Sb3Ga3P2As4 (P3m1)

Sb3Ga3P2As4 was built from In3Ga3P2As4 (P3m1; itself made from InAs by substitution) by replacing In by Sb.

The geometry is from PBEsol (VASP, 450 eV cutoff) under symmetry constraints. Values from the machine-learned potential PET-MAD-S 1.6 and r2SCAN (VASP) follow a separate relaxation.

Computing times, on virtual CPUs of a shared Intel Xeon server
Method | k-points | One run
PBEsol (VASP) | 9×9×2 | 4.8 min on 1 CPU
r2SCAN (VASP) | 9×9×2 | 3.8 min on 4 CPUs
mTASK (VASP) | 9×9×2 | 18 min on 2 CPUs
HSE06 (VASP) | 5×5×1 | 7.5 min on 12 CPUs
PET-MAD-S 1.6 | n/a | under 1 s on 1 CPU
One run is the wall time to compute the 12-atom cell from scratch, at fixed geometry with those k-points, plus any analysis of its bands, orbitals and charges, which differs between methods.

The cell's proportions changed by 22% as it relaxed. A machine-learned potential finds that this structure, once disturbed, distorts and gains at least 59 meV per atom. The formation energy's elemental references include orthorhombic P. The density of states is a broadened average over interpolated bands, and can be 20% or more from the value at the Fermi level itself.

The crystal is trigonal, P3m1 (No. 156), with a = 3.929 Å, c = 23.782 Å. Its sites are P 1b (1/3, 2/3, 0.9613), 1a (0, 0, 0.7707); Ga 1b (1/3, 2/3, 0.1841), 1a (0, 0, 0.3245), 1a (0, 0, 0.6673); As 1b (1/3, 2/3, 0.2905), 1a (0, 0, 0.1487), 1b (1/3, 2/3, 0.6338), 1a (0, 0, 0.4310); Sb 1a (0, 0, 0.0186), 1b (1/3, 2/3, 0.4928), 1b (1/3, 2/3, 0.8276).

Formation energy (eV/atom): PBEsol gives 0.062, PET-MAD-S 1.6 gives −0.014, r2SCAN gives −0.020
Volume per atom (Å³): PBEsol gives 26.49, PET-MAD-S 1.6 gives 28.03, r2SCAN gives 28.33
Density of states within 0.4 eV of E_F (states/eV per atom): PBEsol gives 0.32, r2SCAN gives 0.27

It has no band gap in PBEsol.

At 0 K, PET-MAD-S 1.6 finds a vibration that is very soft or unstable. In PBEsol it is unstable against its elements.